Relaxed structures: SrTiSi2

One point defect at a time was put into SrTiSi2: Si vacancy (4-fold site); Sr vacancy. The perfect cell has 32 atoms. Its lattice was held, and the atoms relaxed.

A neutral Si vacancy (4-fold site) in SrTiSi2 (Pmc21), 32-atom cell, relaxed in PBEsol (VASP):
31
Lattice="0 6.6704 7.1198 0 -6.6704 7.1198 7.3365 -6.6704 0" pbc="T T T"
Ti 0 -0.421 1.385
Sr 5.533 -3.953 2.37
Si 5.518 -6.886 3.243
Si 1.819 -0.216 3.243
Si 0 -1.801 3.58
Si 3.603 -1.818 3.596
Ti 3.673 -6.276 4.972
Ti 0 0.425 4.98
Ti 3.664 0.395 4.972
Sr 5.497 -2.647 5.887
Sr 5.529 -9.28 5.956
Sr 1.808 -2.609 5.956
Si 1.847 -6.395 6.829
Si 5.489 0.275 6.829
Si 5.515 -6.36 6.857
Si 1.821 0.31 6.857
Si 0 -4.865 7.147
Si 3.665 -4.826 7.177
Si 3.672 1.845 7.177
Si 0 1.861 7.178
Ti 3.693 -7.072 8.552
Ti 0 -0.403 8.594
Ti 3.644 -0.401 8.552
Sr 5.504 -4.101 9.538
Sr 1.804 -3.953 9.49
Sr 1.832 2.57 9.538
Si 5.522 -7.065 10.425
Si 1.815 -0.394 10.425
Si 3.734 -1.818 10.716
Ti 0 0.319 12.084
Sr 1.84 -2.647 13.007

A neutral Sr vacancy in SrTiSi2 (Pmc21), 32-atom cell, relaxed in PBEsol (VASP):
31
Lattice="0 6.6704 7.1198 0 -6.6704 7.1198 7.3365 -6.6704 0" pbc="T T T"
Ti 0.019 -0.433 1.43
Sr 5.67 -4.064 2.399
Si 1.834 -0.007 3.228
Si 5.533 -6.984 3.307
Si 0.093 -1.812 3.635
Si 3.575 -1.812 3.635
Ti 3.653 -6.299 4.981
Ti 0.009 0.36 5.03
Ti 3.659 0.36 5.03
Sr 5.528 -9.296 5.919
Sr 5.476 -2.626 5.919
Sr 1.834 -2.562 6.173
Si 1.834 -6.622 6.793
Si 5.473 -6.365 6.834
Si 5.532 0.305 6.834
Si 1.834 0.396 6.89
Si 0.1 -4.917 7.185
Si 3.569 -4.917 7.185
Si 7.281 -4.777 7.183
Si 3.724 1.893 7.183
Ti 3.65 -7.103 8.55
Ti 7.292 -6.983 8.551
Ti 3.713 -0.312 8.551
Sr 5.335 -4.064 9.519
Sr 1.834 2.661 9.49
Si 5.472 -6.984 10.426
Si 1.834 -0.242 10.369
Si 0.006 -1.809 10.628
Si 3.662 -1.809 10.628
Ti 0.015 0.371 12.1
Sr 1.834 -2.887 12.754
